Crystal record: Ir4Al3Ga (Im-3m)

Ir4Al3Ga was modelled from IrGa (Pm-3m) by replacing 75% of the Ga by Al in an ordered pattern.

PBEsol: plane-wave DFT (VASP), gave the structure
PET-OMAD-S: machine-learned potential, relaxed for itself
r2SCAN+rVV10: meta-GGA DFT (VASP), relaxed for itself

Computing times, on virtual CPUs of a shared server
Method | k-points | One run
PBEsol (VASP) | 8×8×8 | 34 s on 1 CPU
r2SCAN+rVV10 (VASP) | 8×8×8 | 3.2 min on 1 CPU
PET-OMAD-S | n/a | under 1 s on 1 CPU
One run is the wall time to compute the 8-atom cell from scratch, at fixed geometry with those k-points, plus any analysis of its bands, orbitals and charges, which differs between methods.

The density of states is a broadened average over interpolated bands, and can be 20% or more from the value at the Fermi level itself. The orbitals' densities at the program's own Fermi level add up to more than the PBEsol density of states. Two such values in three are over 10% too low, and some by half.

The crystal is cubic (Im-3m). Its primitive cell in POSCAR format:
Ir4Al3Ga
1.0
2.9981 2.9981 -2.9981
2.9981 -2.9981 2.9981
2.9981 -2.9981 -2.9981
Al Ga Ir
3 1 4
Direct
0 0 0
0 0.5 0.5
0.5 0 0.5
0.5 0.5 0
0.5 0.5 0.5
0.5 0 0
0 0.5 0
0 0 0.5

At 0 K, PBEsol finds no imaginary vibration at the zone centre. Its PBEsol energy of mixing from IrGa and IrAl in the Pm-3m structure is +7 meV/atom.

Property | PBEsol | PET-OMAD-S | r2SCAN+rVV10
Formation energy (eV/atom) | −0.802 | −0.789 | −0.900
Volume per atom (Å³) | 13.47 | 13.45 | 13.46
Bulk modulus (GPa) | 250 | 227 | n/a
Density of states within 0.4 eV of E_F (states/eV per atom) | 0.29 | n/a | 0.26
Shear modulus (GPa) | 99 | 101 | n/a
Debye temperature from elasticity (K) | 371 | 373 | n/a

It has no band gap in PBEsol, and the states at the Fermi level are mainly Ir d.